TiTaRu2 (Cmcm)

The starting structure is that of TiRu (Pm-3m), with 1/2 of the Ti replaced by Ta in one ordered arrangement.

The geometry is from r2SCAN (our DFT code, 500 eV cutoff) under symmetry constraints. Values from the hybrid HSE06 (our DFT code) and PBEsol (our DFT code) follow a separate relaxation.

Computing times, on virtual CPUs of a shared AMD EPYC server
Method | k-points | One run
r2SCAN (our DFT code) | 8×8×9 | 87 s on 1 CPU
r2SCAN (VASP) | 8×8×9 | not given
PBEsol (our DFT code) | 8×8×9 | 52 s on 1 CPU
OFR2 (VASP) | 8×8×9 | not given
r2SCAN+SOC (our DFT code) | 8×8×9 | 1.7 min on 2 CPUs
HSE06 (our DFT code) | 7×7×7 | 51 s on 6 CPUs
HISS (our DFT code) | 7×7×7 | 55 s on 6 CPUs
One run is the wall time to compute the 8-atom cell from scratch, at fixed geometry with those k-points, plus any analysis of its bands, orbitals and charges, which differs between methods.

The resistivity is only the part that phonons cause in a perfect, ordered crystal, by the Boltzmann equation with harmonic phonons and no thermal expansion. In tests, half of 74 compounds measured 1.1 to 2 times r2SCAN's value, or 1.2 to 2.1 times PBEsol's, in part from their defects. A quarter measured more, carbides often several times as much, and a few about a third less than was computed. Spin-orbit coupling is left out, and can matter with Ta: in tests with Ta, W, Re, Ir and Pt, leaving it out put the resistivity 4 to 36% low. The mean over directions is the inverse of the mean conductivity, and is near a polycrystal's value. HSE06 tends to make a metal's bands too wide and its moments too large, so a GGA is often nearer to measurement.

Property | Method and value
Formation energy (eV/atom) | r2SCAN gives −0.609, HSE06 gives −0.746, PBEsol gives −0.529
Volume per atom (Å³) | r2SCAN gives 15.07, HSE06 gives 14.91, PBEsol gives 14.82
Resistivity from phonons at 300 K (mean over directions), in μΩ cm | PBEsol gives 39.0
Bulk modulus (GPa) | PBEsol gives 253

It has no band gap in r2SCAN, and the states at the Fermi level are mainly Ru d and Ti d. It has none in HSE06 or HISS either.

At 0 K, PBEsol finds no imaginary vibration in a supercell of 96 atoms.

Orthorhombic, Cmcm (No. 63), with a = 6.219 Å, b = 8.815 Å, c = 4.398 Å
Ti 4c (0, 0.124, 3/4)
Ru 8g (0.248, 0.125, 1/4)
Ta 4c (0, 0.374, 1/4)